Computed properties of W2AgCu (P4mm)

The starting structure is that of TiCu (P4/nmm), with half of the Cu replaced by Ag and Ti replaced by W in one ordered arrangement.

The geometry is from PBEsol (VASP, 500 eV cutoff) under symmetry constraints. Values from the machine-learned potential MACE-MPA-0 follow a separate relaxation.

Computing times, on virtual CPUs of a shared server
Method | k-points | One run
PBEsol (VASP) | 12×12×7 | not given
r2SCAN (GPAW) | 12×12×7 | 6.7 min on 2 CPUs
MACE-MPA-0 | n/a | under 1 s on 1 CPU
One run is the wall time to compute the 4-atom cell from scratch, at fixed geometry with those k-points, plus any analysis of its bands, orbitals and charges, which differs between methods.

The plasma energy is the unscreened one, from the bands' slopes on the Fermi surface, which was sampled on a fine grid of its own, and not on the k-mesh. It is not the plasmon's energy, which is shifted by transitions between bands. Among metals that have been measured, Drude fits to optical data mostly come within 10% of such values for simple and noble metals. They are up to about 40% lower for transition metals and their compounds, and lower still for strongly correlated ones. The mean over directions is a root mean square. Spin-orbit coupling can matter with W: in tests on metals with 5d elements, it lowered the plasma energy by 5% typically and 17% at most. The product ρλ of resistivity and mean free path follows from the Fermi surface alone, which was sampled on a fine grid of its own, and not on the k-mesh. It assumes one mean free path λ for all electrons, and gives neither ρ nor λ by itself. The smaller it is, the less resistivity a thin film's or wire's surfaces add. As a guide to real films it is rough: among metals that have been measured, fits to resistivity against thickness match it for some, and are larger for most, at times tenfold. The mean over directions is a harmonic one, and can be far from the value in any one direction: here the values in the basal plane and along c differ by a factor of up to 1.6. Spin-orbit coupling can matter with W: in tests on W and Pt, it raised ρλ by 10 to 25%.

Property | PBEsol | MACE-MPA-0
Formation energy (eV/atom) | 0.456 | 0.462
Volume per atom (Å³) | 15.06 | 15.44
Drude plasma energy (mean over directions), in eV | 4.54 | n/a
Resistivity times mean free path, ρλ (mean over directions), in 10⁻¹⁶ Ω m² | 13.0 | n/a

It has no band gap in PBEsol, and the states at the Fermi level are mainly W d. The force field EAM has no result, as it relaxes the parent to another structure.

At 0 K, PBEsol finds no imaginary vibration at the zone centre, though MACE-MPA-0 finds it unstable, with imaginary vibration at the zone centre (down to 27i cm⁻¹). In PBEsol it is unstable against its elements.

The crystal is tetragonal (P4mm). Its primitive cell in extended XYZ format, in Å:
4
Lattice="3.2201 0 0 0 3.2201 0 0 0 5.8093" pbc="T T T"
Cu 1.61 1.61 0.708
Ag 0 0 5.219
W 0 0 2.189
W 1.61 1.61 3.503